Relaxed structures: TaNbP2

Films of TaNbP2 with (010) faces were cut to different thicknesses. Each has the bulk's composition, and bare surfaces. Indices refer to the conventional cell of the ordered crystal (Cm). On the tetragonal axes of the simpler crystal in which Nb and Ta aren't told apart, (010) is of the type {100}. The in-plane lattice was held at the bulk's, and all atoms relaxed.

TaNbP2 (Cm), relaxed in PBEsol (VASP):
{"group": "Cm", "cell": {"a": 11.773, "b": 3.31, "c": 6.637, "beta": 106.37}, "sites": [["Nb", "2a", 0.2499, 0.5, 0.1247], ["Nb", "2a", 0.4999, 0, 0.7496], ["P", "2a", 0.1674, 0, 0.3336], ["P", "2a", 0.1677, 0, 0.8339], ["P", "2a", 0.4172, 0.5, 0.4586], ["P", "2a", 0.4175, 0.5, 0.9588], ["Ta", "2a", 0.2502, 0.5, 0.6254], ["Ta", "2a", 0.4996, 0, 0.2502]]}

The (010) surface of TaNbP2 (Cm), 5.0 Å film, relaxed in PBEsol (VASP):
24
Lattice="11.7731 -0.0009 0 -1.8701 6.368 0 0 0 16.3097" pbc="T T F"
P 6.924 0.31 6.469
P 6.01 3.486 6.469
Nb 10.185 4.676 6.546
Nb 7.279 5.593 6.528
P 3.662 1.07 6.586
Ta 11.043 1.565 6.565
Ta 8.239 2.411 6.556
P 2.736 4.274 6.609
P 0.737 0.226 8.155
P 9.39 0.998 8.155
Nb 5.477 1.612 8.155
Nb 2.209 2.38 8.155
P -0.167 3.407 8.155
P 8.499 4.242 8.155
Ta 4.58 4.803 8.155
Ta 1.278 5.572 8.155
P 3.662 1.07 9.724
Ta 11.043 1.565 9.745
P 2.736 4.274 9.7
P 6.924 0.31 9.841
Ta 8.239 2.411 9.754
P 6.01 3.486 9.841
Nb 10.185 4.676 9.764
Nb 7.279 5.593 9.781

The (010) surface of TaNbP2 (Cm), 6.6 Å film, relaxed in PBEsol (VASP):
32
Lattice="11.7731 -0.0009 0 -1.8701 6.368 0 0 0 17.9645" pbc="T T F"
P 6.982 0.327 6.435
P 3.698 1.071 6.368
P 6.063 3.504 6.42
P 2.746 4.286 6.357
Ta 11.032 1.534 6.723
Nb 10.137 4.681 6.711
Nb 7.316 5.616 6.741
Ta 8.257 2.415 6.764
Nb 2.203 2.375 7.917
Ta 1.258 5.562 7.942
Nb 5.453 1.609 7.994
Ta 4.521 4.776 7.959
P 0.783 0.231 8.156
P -0.146 3.414 8.19
P 9.449 1.032 8.434
P 8.509 4.239 8.413
P 2.628 4.216 9.531
P 3.558 1.055 9.552
P 6.675 0.23 9.774
P 5.735 3.415 9.808
Ta -0.431 1.593 10.005
Ta 8.08 2.377 10.023
Nb -1.369 4.794 9.971
Nb 7.154 5.559 10.047
Nb 2.364 2.433 11.223
Ta 4.21 4.719 11.242
Ta 1.435 5.599 11.201
Nb 5.185 1.497 11.253
P 1.111 0.32 11.544
P 0.16 3.511 11.53
P 9.567 1.102 11.607
P 8.649 4.255 11.596

The (010) surface of TaNbP2 (Cm), 8.3 Å film, relaxed in PBEsol (VASP):
40
Lattice="11.7731 -0.0009 0 -1.8701 6.368 0 0 0 19.6193" pbc="T T F"
P 6.948 0.32 6.493
P 3.647 1.057 6.51
P 6.045 3.498 6.506
P 2.698 4.265 6.498
Ta 11.064 1.565 6.575
Ta 8.258 2.411 6.588
Nb 10.189 4.672 6.561
Nb 7.303 5.621 6.574
Ta 4.494 4.778 8.046
P 0.836 0.245 8.062
Nb 5.426 1.595 8.086
Nb 2.247 2.388 8.124
P -0.095 3.43 8.118
Ta 1.313 5.575 8.136
P 9.461 1.04 8.242
P 8.535 4.243 8.217
P 6.72 0.242 9.81
P 3.604 1.065 9.81
Ta -0.463 1.58 9.81
Ta 8.061 2.378 9.81
P 5.775 3.433 9.81
P 2.699 4.245 9.81
Nb -1.405 4.787 9.81
Nb 7.141 5.546 9.81
P 9.461 1.04 11.378
P 8.535 4.243 11.402
Nb 5.426 1.595 11.533
Nb 2.247 2.388 11.495
P -0.095 3.43 11.502
Ta 1.313 5.575 11.484
P 0.836 0.245 11.557
Ta 4.494 4.778 11.574
Ta 11.064 1.565 13.044
Ta 8.258 2.411 13.031
Nb 7.303 5.621 13.046
P 6.948 0.32 13.126
P 3.647 1.057 13.109
P 6.045 3.498 13.113
P 2.698 4.265 13.121
Nb 10.189 4.672 13.059
